Relaxed structures: ZrTa2C3

The Zr and Ta atoms of ZrTa2C3 were arranged in different patterns on the sites that they share. All patterns used one cell of 12 atoms with 6 of these sites, and the atoms and the lattice relaxed.

ZrTa2C3 (started in Immm), relaxed in vdW-DF-cx (SIESTA):
{"group": "C2/m", "cell": {"a": 5.538, "b": 9.598, "c": 3.194, "beta": 125.21}, "sites": [["C", "2d", 0, 0.5, 0.5], ["C", "4h", 0, 0.1724, 0.5], ["Ta", "4g", 0, 0.3346, 0], ["Zr", "2a", 0, 0, 0]]}

ZrTa2C3 (C2/c), relaxed in vdW-DF-cx (SIESTA):
{"group": "C2/c", "cell": {"a": 5.543, "b": 9.594, "c": 5.535, "beta": 109.48}, "sites": [["C", "4c", 0.25, 0.25, 0], ["C", "8f", 0.2405, 0.4138, 0.4976], ["Ta", "4e", 0, 0.2491, 0.25], ["Ta", "4e", 0, 0.4164, 0.75], ["Zr", "4e", 0, 0.082, 0.75]]}

ZrTa2C3 (C2/m), relaxed in r2SCAN (VASP):
{"group": "C2/m", "cell": {"a": 5.558, "b": 9.622, "c": 5.569, "beta": 109.46}, "sites": [["C", "4i", 0.2405, 0, 0.7392], ["C", "8j", 0.2497, 0.1637, 0.2582], ["Ta", "2a", 0, 0, 0], ["Ta", "2d", 0, 0.5, 0.5], ["Ta", "4h", 0, 0.1679, 0.5], ["Zr", "4g", 0, 0.3333, 0]]}

ZrTa2C3 (C2/m), relaxed in vdW-DF-cx (SIESTA):
{"group": "C2/m", "cell": {"a": 5.536, "b": 9.586, "c": 5.546, "beta": 109.45}, "sites": [["C", "4i", 0.2408, 0, 0.7396], ["C", "8j", 0.2497, 0.1638, 0.2579], ["Ta", "2a", 0, 0, 0], ["Ta", "2d", 0, 0.5, 0.5], ["Ta", "4h", 0, 0.168, 0.5], ["Zr", "4g", 0, 0.3334, 0]]}
